Orthorhombic CoPt2Cu3 from first principles

The starting structure is that of Cu (Fm-3m), with 1/3 of the Cu replaced by Pt and 1/6 of the Cu replaced by Co in one ordered arrangement.

How was it computed?
VASP relaxed the cell in PBEsol, with PBE PAW potentials (Co, Cu, Pt), a 500 eV cutoff, Gaussian smearing of 0.1 eV. That geometry also served for the hybrid HSE06 (our DFT code).

Computing times, on virtual CPUs of a shared AMD EPYC server
Method | k-points | One run
PBEsol (VASP) | 15×11×5 | not given
r2SCAN-L (VASP) | 15×11×5 | not given
r2SCAN (our DFT code) | 15×11×5 | 76 s on 1 CPU
HSE06 (our DFT code) | 12×9×4 | 67 s on 8 CPUs
PBEsol+DMFT (w2dynamics) | 14×10×4 | not given
One run is the wall time to compute the 6-atom cell from scratch, at fixed geometry with those k-points, plus any analysis of its bands, orbitals and charges, which differs between methods. DMFT's k-points and times are for primitive cells, which can have fewer atoms, and one run covers its bands and all the iterations of its loop.

The anisotropy is the energy with the spins across an axis, as a mean over such directions, less that with them along it. Here that axis is the orthorhombic axis of 7.91 Å. It is the spin-orbit part alone, with no dipolar or shape energy, for a perfectly ordered crystal at 0 K, from the magnetic force theorem on a finer k-mesh than the one listed (in the first method, 24×18×8). In tests on 17 metals, PBEsol gave the measured sign for 16, but came within a factor of two for only 10. HSE06 tends to make a metal's bands too wide and its moments too large, so a GGA is often nearer to measurement. Bulk CoPt2Cu3 was computed with parallel spins. At its relaxed geometry under PBEsol, the lower of two antiparallel starts ends within 15 meV per magnetic atom, so the true order is left open.

Where are the atoms?
The crystal is orthorhombic (Pmmm). Its primitive cell in fractional coordinates:
a, b, c = 2.676, 3.562, 7.91 Å; α, β, γ = 90°, 90°, 90°
Co 0.5 0.5 0.5
Cu 0 0 0
Cu 0.5 0.5 0.1571
Cu 0.5 0.5 0.8429
Pt 0 0 0.3285
Pt 0 0 0.6715

What does the calculation predict?
Method | Formation energy (eV/atom) | Spin moment per atom (μB) | Volume per atom (Å³) | Magnetocrystalline anisotropy (positive for an easy axis), in meV/atom
PBEsol | −0.074 | 0.40 | 12.57 | −0.022
HSE06 | n/a | 0.44 | n/a | n/a

It has no band gap in PBEsol, and the states at the Fermi level are mainly Co d and Pt d. It has none in HSE06 either. In our DFT code, PBEsol gives a magnetocrystalline anisotropy (positive for an easy axis) of −0.050 meV/atom. With levels on about a quarter more k-points along each axis than its usual fine mesh, PBEsol gives a magnetocrystalline anisotropy (positive for an easy axis) of −0.002 meV/atom. Dynamical mean-field theory (PBEsol+DMFT in w2dynamics; U = 7.3 eV and J = 0.88 eV on Co d) describes the paramagnet at 600 K. Such results depend on U and J. The paramagnet is a metal whose quasiparticles are damped, so its mass enhancement is rough. It has a mass enhancement of 2.5 and unscreened d moments of up to 1.4 μB.

What is known of its stability?
At 0 K, PBEsol finds no imaginary vibration at the zone centre, though the machine-learned potential PET-OMat-S finds it unstable, with imaginary vibration in a supercell of 48 atoms (down to 26i cm⁻¹).